Relaxed structures: CdZnTe2

One point defect at a time was put into CdZnTe2: Zn-on-Te antisite (next to 1 Cd and 3 Zn); Cd vacancy. The perfect cell has 36 atoms. Its lattice was held, and the atoms relaxed.

A neutral Zn-on-Te antisite (next to 1 Cd and 3 Zn) in CdZnTe2 (P3m1), 36-atom cell, spin-polarized, relaxed in PBE (GPAW):
{"group": "R3m", "cell": {"a": 13.489, "c": 22.302}, "sites": [["Cd", "3a", 0, 0, 0.1409], ["Cd", "3a", 0, 0, 0.5038], ["Cd", "3a", 0, 0, 0.8365], ["Cd", "18c", 0.0061, 0.3358, 0.5036], ["Te", "3a", 0, 0, 0.6307], ["Te", "3a", 0, 0, 0.9648], ["Te", "9b", 0.1019, 0.5509, 0.7877], ["Te", "9b", 0.1104, 0.2207, 0.4521], ["Te", "9b", 0.1107, 0.2214, 0.7868], ["Te", "18c", 0, 0.3336, 0.297], ["Zn", "3a", 0, 0, 0.3132], ["Zn", "9b", 0.1081, 0.2162, 0.3299], ["Zn", "9b", 0.1093, 0.5547, 0.6666], ["Zn", "9b", 0.1105, 0.5552, 0.3331]]}
